Crystal record: As2S2Se (Pnnm)

As2S2Se was modelled from Bi2S2Se (Pnnm) by replacing Bi by As.

How was it computed?
PBEsol: plane-wave DFT (VASP), gave the structure
HSE06: hybrid DFT (VASP), at the PBEsol geometry
PET-OMat-S: machine-learned potential, relaxed for itself
mBEEF: meta-GGA DFT (VASP), at the PBEsol geometry

Computing times, on virtual CPUs of a shared Intel Xeon server
Method | k-points | One run
PBEsol (VASP) | 7×3×10 | 2.2 min on 1 CPU
mBEEF (VASP) | 7×3×10 | 5.9 min on 1 CPU
r2SCAN (VASP) | 7×3×10 | 3.5 min on 2 CPUs
HSE06 (VASP) | 4×2×5 | 6.6 min on 16 CPUs
PET-OMat-S | n/a | under 1 s on 1 CPU
One run is the wall time to compute the 10-atom cell from scratch, at fixed geometry with those k-points, plus any analysis of its bands, orbitals and charges, which differs between methods.

A machine-learned potential finds that this structure, once disturbed, distorts and gains at least 71 meV per atom. The formation energy's elemental references include the S8 molecule. mBEEF is a meta-GGA that was fitted to molecules, solids and adsorption together. mBEEF typically makes a semiconductor's gap 0.5 eV too narrow.

Where are the atoms?
The crystal is orthorhombic (Pnnm). Its primitive cell in fractional coordinates:
a, b, c = 5.152, 11.523, 3.687 Å; α, β, γ = 90°, 90°, 90°
S 0.0505 0.6805 0
S 0.9495 0.3195 0
S 0.5505 0.8195 0.5
S 0.4495 0.1805 0.5
Se 0 0 0
Se 0.5 0.5 0.5
As 0.4957 0.3334 0
As 0.5043 0.6666 0
As 0.9957 0.1666 0.5
As 0.0043 0.8334 0.5

As has 4 S at 2.34 to 2.82 and 2 Se at 2.66 Å.

What does the calculation predict?
Property | Method and value
Band gap (eV) | PBEsol gives 0.13, HSE06 gives 0.49, mBEEF gives 0.30
Formation energy (eV/atom) | PBEsol gives −0.055, PET-OMat-S gives −0.010
Volume per atom (Å³) | PBEsol gives 21.89, PET-OMat-S gives 24.47
Bulk modulus (GPa) | PBEsol gives 29
Harmonic-mean electron mass (m_e) | mBEEF gives 0.073
Harmonic-mean hole mass (m_e) | mBEEF gives 0.23
Shear modulus (GPa) | PBEsol gives 32

What is known of its stability?
At 0 K, PBEsol finds it unstable, with imaginary vibration at the zone centre (down to 134i cm⁻¹).